Computed properties of TiNi4Cd3 (I4/mmm)

TiNi4Cd3 was built from TiRh4In3 (I4/mmm) by replacing Rh by Ni, then replacing In by Cd.

Method
The geometry is from r2SCAN (VASP, 450 eV cutoff) under symmetry constraints. Values from BEEF-vdW (VASP) follow a separate relaxation.

Computing times, on virtual CPUs of a shared Intel Xeon server
Method | k-points | One run
r2SCAN (VASP) | 9×9×9 | 3.2 min on 6 CPUs
BEEF-vdW (VASP) | 9×9×9 | 4 min on 1 CPU
One run is the wall time to compute the 8-atom cell from scratch, at fixed geometry with those k-points, plus any analysis of its bands, orbitals and charges, which differs between methods.

The properties listed below are for a state with no moment on Ni. BEEF-vdW is a GGA with nonlocal correlation for dispersion forces, fitted with surface chemistry in mind. The density of states is a broadened average over interpolated bands, and can be 20% or more from the value at the Fermi level itself.

Structure
The crystal is tetragonal (I4/mmm). Its primitive cell in JSON:
{"lattice_angstrom": [[0.0, -4.085, 0.0], [-4.085, 0.0, 0.0], [2.0425, -2.0425, -6.8638]], "species": ["Ti", "Ni", "Ni", "Ni", "Ni", "Cd", "Cd", "Cd"], "fractional": [[0.0, 0.0, 0.0], [0.6169, 0.8831, 0.7661], [0.3831, 0.1169, 0.2339], [0.1169, 0.3831, 0.7661], [0.8831, 0.6169, 0.2339], [0.5, 0.5, 0.0], [0.2507, 0.7493, 0.4985], [0.7493, 0.2507, 0.5015]]}

Properties
Property | r2SCAN | BEEF-vdW
Formation energy (eV/atom) | −0.064 | −0.069
Volume per atom (Å³) | 14.32 | 15.11
Density of states at E_F (states/eV per atom) | 0.53 | 0.62

It has no band gap in r2SCAN, and the states at the Fermi level are mainly Ni d. The machine-learned potential MACE-MPA-0 has no result, as it relaxes the crystal to another structure.